Relaxed structures: Ba2BiSbO6

Shear strain was applied to Ba2BiSbO6 between [001] and [110]. The strain is the decrease of the right angle between them, in hundredths of a radian. Only the atoms relaxed in the strained cells.

Ba2BiSbO6 (P4/mmm), unstable to distortion according to a learned potential, relaxed in PBE (CP2K):
{"group": "P4/mmm", "cell": {"a": 4.4, "c": 8.765}, "sites": [["Ba", "2h", 0.5, 0.5, 0.2527], ["Bi", "1a", 0, 0, 0], ["O", "2e", 0, 0.5, 0.5], ["O", "2f", 0, 0.5, 0], ["O", "2g", 0, 0, 0.2642], ["Sb", "1b", 0, 0, 0.5]]}

Ba2BiSbO6 (P4/mmm), +1.2% shear strain between [001] and [110], relaxed in PBEsol (VASP):
{"group": "C2/m", "cell": {"a": 6.079, "b": 6.079, "c": 8.564, "beta": 90.69}, "sites": [["Ba", "4i", 0.0008, 0.5, 0.2516], ["Bi", "2a", 0, 0, 0], ["O", "4e", 0.25, 0.25, 0], ["O", "4f", 0.25, 0.25, 0.5], ["O", "4i", 0.0025, 0, 0.7347], ["Sb", "2c", 0, 0, 0.5]]}

Ba2BiSbO6 (P4/mmm), +2.4% shear strain between [001] and [110], relaxed in PBEsol (VASP):
{"group": "C2/m", "cell": {"a": 6.079, "b": 6.079, "c": 8.565, "beta": 91.38}, "sites": [["Ba", "4i", 0.0017, 0.5, 0.2515], ["Bi", "2a", 0, 0, 0], ["O", "4e", 0.25, 0.25, 0], ["O", "4f", 0.25, 0.25, 0.5], ["O", "4i", 0.005, 0, 0.7347], ["Sb", "2c", 0, 0, 0.5]]}

Ba2BiSbO6 (P4/mmm), +3.6% shear strain between [001] and [110], relaxed in PBEsol (VASP):
{"group": "C2/m", "cell": {"a": 6.08, "b": 6.079, "c": 8.565, "beta": 92.06}, "sites": [["Ba", "4i", 0.0028, 0.5, 0.2514], ["Bi", "2a", 0, 0, 0], ["O", "4e", 0.25, 0.25, 0], ["O", "4f", 0.25, 0.25, 0.5], ["O", "4i", 0.0075, 0, 0.7346], ["Sb", "2c", 0, 0, 0.5]]}

Ba2BiSbO6 (P4/mmm), +3.6% shear strain between [001] and [110], relaxed in PBE (CP2K):
{"group": "C2/m", "cell": {"a": 6.224, "b": 6.223, "c": 8.766, "beta": 92.06}, "sites": [["Ba", "4i", 0.0028, 0.5, 0.2525], ["Bi", "2a", 0, 0, 0], ["O", "4e", 0.25, 0.25, 0], ["O", "4f", 0.25, 0.25, 0.5], ["O", "4i", 0.0083, 0, 0.7357], ["Sb", "2c", 0, 0, 0.5]]}
